Crystal record: SrCa2Te2Se (C2/m)

This crystal was built from SrCa2Te3 (P-3m1) by replacing 33.3% of the Te by Se in an ordered pattern.

How was it computed?
HSE06: hybrid DFT (our DFT code), gave the structure
r2SCAN: meta-GGA DFT (our DFT code), relaxed for itself
mBEEF: meta-GGA DFT (VASP), at the HSE06 geometry

Computing times, on virtual CPUs of a shared AMD EPYC server
Method | k-points | One run
HSE06 (our DFT code) | 6×6×6 | 76 s on 16 CPUs
r2SCAN (our DFT code) | 6×6×6 | 2.4 min on 2 CPUs
mBEEF (VASP) | 6×6×6 | not given
One run is the wall time to compute the 12-atom cell from scratch, at fixed geometry with those k-points, plus any analysis of its bands, orbitals and charges, which differs between methods.

Spin-orbit coupling is left out of the properties listed below, though the crystal holds Te. mBEEF is a meta-GGA that was fitted to molecules, solids and adsorption together. mBEEF typically makes a semiconductor's gap 0.5 eV too narrow.

Where are the atoms?
data_SrCa2Te2Se
_symmetry_space_group_name_H-M 'C2/m'
_symmetry_Int_Tables_number 12
_cell_length_a 23.29
_cell_length_b 4.482
_cell_length_c 7.784
_cell_angle_alpha 90
_cell_angle_beta 109.47
_cell_angle_gamma 90
loop_
_atom_site_label
_atom_site_fract_x
_atom_site_fract_y
_atom_site_fract_z
Ca1 0.6684 0 0.0183
Ca2 0.1629 0 0.48
Sr1 0 0 0
Sr2 0 0.5 0.5
Te1 0.2534 0 0.2565
Te2 0.0893 0 0.7571
Se1 0.5856 0 0.2504

What does the calculation predict?
Method | Band gap (eV) | Formation energy (eV/atom) | Volume per atom (Å³) | Harmonic-mean hole mass (m_e)
HSE06 | 2.41 | −1.972 | 31.92 | n/a
r2SCAN | 2.05 | −2.063 | 31.96 | 0.40
mBEEF | 2.35 | n/a | n/a | 0.44

In HSE06 the gap is indirect. PBEsol in our DFT code disagrees on the band gap, giving 1.44 eV. The hybrid DSH in our DFT code has no result, as it needs a permittivity, and no sound one was reached.

What is known of its stability?
At 0 K, PBEsol in our DFT code finds no imaginary vibration at the zone centre. Its HSE06 energy of mixing from SrCa2Te3 and SrCa2Se3 in the P-3m1 structure is +20 meV/atom.